Orthorhombic NdLaAl2Si2 from first principles

The starting structure is that of NdAlSi (I4_1md), with 1/2 of the Nd replaced by La in one ordered arrangement.

VASP relaxed the cell in PBE, with PBE PAW potentials (Al, Si, La, Nd), a 500 eV cutoff, Gaussian smearing of 0.1 eV. A copy was also relaxed with the machine-learned potential PET-OMat-S.

Computing times, on virtual CPUs of a shared server
Method | k-points | One run
PBE (VASP) | 8×8×8 | 3.1 min on 12 CPUs
PET-OMat-S | n/a | under 1 s on 1 CPU
One run is the wall time to compute the 6-atom cell from scratch, at fixed geometry with those k-points, plus any analysis of its bands, orbitals and charges, which differs between methods.

The density of states is a broadened average over interpolated bands, and can be 20% or more from the value at the Fermi level itself. PBE: Without U the 4f levels lie too near the Fermi level. The spins were started parallel, and another order may lie lower.

{"space_group": "Imm2 (No. 44)", "abc_angstrom": [4.277, 4.283, 14.67], "angles": [90, 90, 90], "sites": [["Al", "2a", 0, 0, 0.0407], ["Al", "2b", 0.5, 0, 0.2929], ["Si", "2b", 0.5, 0, 0.4578], ["Si", "2a", 0, 0, 0.2087], ["La", "2a", 0, 0, 0.6248], ["Nd", "2b", 0, 0.5, 0.3751]]}

Formation energy (eV/atom): PBE gives −0.579, PET-OMat-S gives −0.660
Spin moment per atom (μB): PBE gives 0.59
Volume per atom (Å³): PBE gives 22.39, PET-OMat-S gives 22.35
Bulk modulus (GPa): PET-OMat-S gives 80
Density of states at E_F (states/eV per atom): PBE gives 2.92

It has no band gap in PBE, and the states at the Fermi level are mainly Nd f. All-electron LDA (VWN) in the program FLEUR has no result, as it didn't converge within the allowed steps.

At 0 K, PET-OMat-S finds no imaginary vibration in a supercell of 24 atoms.